Tetragonal Co4LiGaGe2 from first principles

Co4LiGaGe2 was modelled from Co2GaGe (Fm-3m) by making a 1 + 1 superlattice of Ga and Li (001) planes (on the ordered crystal's own axes).

PBEsol: plane-wave DFT (VASP), gave the structure
HSE06: hybrid DFT (VASP), at the PBEsol geometry
PET-OMat-S: machine-learned potential, relaxed for itself
HSE03: hybrid DFT (VASP), at the PBEsol geometry

Computing times, on virtual CPUs of a shared Intel Xeon server
Method | k-points | One run
PBEsol (VASP) | 9×9×6 | not given
r2SCAN (GPAW) | 9×9×6 | 2.2 min on 8 CPUs
HSE06 (VASP) | 8×8×6 | not given
HSE03 (VASP) | 8×8×6 | not given
PET-OMat-S | n/a | under 1 s on 1 CPU
PBEsol+DMFT (w2dynamics) | 10×10×6 | not given
One run is the wall time to compute the 8-atom cell from scratch, at fixed geometry with those k-points, plus any analysis of its bands, orbitals and charges, which differs between methods. HSE06 (VASP) takes its exact exchange from every second k-point along each axis. HSE03 (VASP) takes its exact exchange from every second k-point along each axis. DMFT's k-points and times are for primitive cells, which can have fewer atoms, and one run covers its bands and all the iterations of its loop.

The properties listed below are for a state with no moment on Co. HSE06 tends to make a metal's bands too wide and its moments too large, so a GGA is often nearer to measurement. HSE03 tends to make a metal's bands too wide and its moments too large, so a GGA is often nearer to measurement. HSE03 is the screened hybrid HSE with about the range that was first printed for it, which is shorter than HSE06's. The density of states is a broadened average over interpolated bands, and can be 20% or more from the value at the Fermi level itself.

The crystal is tetragonal (P4/mmm). Its primitive cell in extended XYZ format, in Å:
8
Lattice="0 -3.9826 0 -3.9826 0 0 0 0 -5.5881" pbc="T T T"
Co -1.991 0 -4.175
Co 0 -1.991 -1.413
Co 0 -1.991 -4.175
Co -1.991 0 -1.413
Li 0 0 0
Ga -1.991 -1.991 -2.794
Ge -1.991 -1.991 0
Ge 0 0 -2.794

At 0 K, PET-OMat-S finds no imaginary vibration in a supercell of 64 atoms.

Property | Method and value
Formation energy (eV/atom) | PBEsol gives −0.285, PET-OMat-S gives −0.220
Volume per atom (Å³) | PBEsol gives 11.08, PET-OMat-S gives 11.55
Bulk modulus (GPa) | PET-OMat-S gives 159
Density of states within 0.4 eV of E_F (states/eV per atom) | PBEsol gives 0.60, HSE06 gives 0.26, HSE03 gives 0.33

It has no band gap in PBEsol, and the states at the Fermi level are mainly Co d. It has none in HSE06 or HSE03 either. Dynamical mean-field theory (PBEsol+DMFT in w2dynamics; U = 7.3 eV and J = 0.88 eV on Co d) describes the paramagnet at 600 K. Such results depend on U and J. The paramagnet is a Fermi liquid. It has a mass enhancement of 1.5 and no large unscreened d moment.